Computed properties of HfTiGe2 (P4/mmm)

HfTiGe2 was derived from HfTiC2 (P4/mmm; itself made from HfC by substitution) by replacing C by Ge.

Method
Structure relaxed by PBEsol in a DFT program. Relaxed separately: the machine-learned potential PET-OMat-S.

Computing times, on virtual CPUs of a shared Intel Xeon (Granite Rapids) server
Method | k-points | One run
PBEsol | 11×11×8 | 39 s on 1 CPU
r2SCAN | 11×11×8 | 1.7 min on 1 CPU
PET-OMat-S | n/a | under 1 s on 1 CPU
One run is the wall time to compute the 4-atom cell from scratch, at fixed geometry with those k-points, plus any analysis of its bands, orbitals and charges, which differs between methods.

The plasma energy is the unscreened one, from the bands' slopes on the Fermi surface, which was sampled on a fine grid of its own, and not on the k-mesh. It is not the plasmon's energy, which is shifted by transitions between bands. Among metals that have been measured, Drude fits to optical data mostly come within 10% of such values for simple and noble metals. They are up to about 40% lower for transition metals and their compounds, and lower still for strongly correlated ones. The mean over directions is a root mean square. Spin-orbit coupling can matter with Hf: in tests on metals with 5d elements, it lowered the plasma energy by 5% typically and 17% at most. The resistivity is only the part that phonons cause in a perfect, ordered crystal, by the Boltzmann equation with harmonic phonons and no thermal expansion. In tests, half of 39 compounds measured 1.2 to 2 times PBEsol's, in part from their defects. A third measured more, carbides often several times as much, and a few somewhat less. Spin-orbit coupling is left out, and can matter with Hf: in tests with Ta, W, Re, Ir and Pt, leaving it out put the resistivity 4 to 36% low. The mean over directions is the inverse of the mean conductivity, and is near a polycrystal's value.

Structure
Tetragonal, P4/mmm (No. 123), with a = 3.723 Å, c = 5.260 Å
Ge 1b (0, 0, 1/2), 1c (1/2, 1/2, 0)
Ti 1a (0, 0, 0)
Hf 1d (1/2, 1/2, 1/2)

Properties
Method | Formation energy (eV/atom) | Volume per atom (Å³) | Resistivity from phonons at 300 K (mean over directions), in μΩ cm | Drude plasma energy (mean over directions), in eV
PBEsol | −0.559 | 18.23 | 43.1 | 2.48
PET-OMat-S | −0.506 | 18.93 | n/a | n/a

It has no band gap in PBEsol, and the states at the Fermi level are mainly Ti d and Hf d.

Stability
At 0 K, PBEsol finds no imaginary vibration in a supercell of 72 atoms.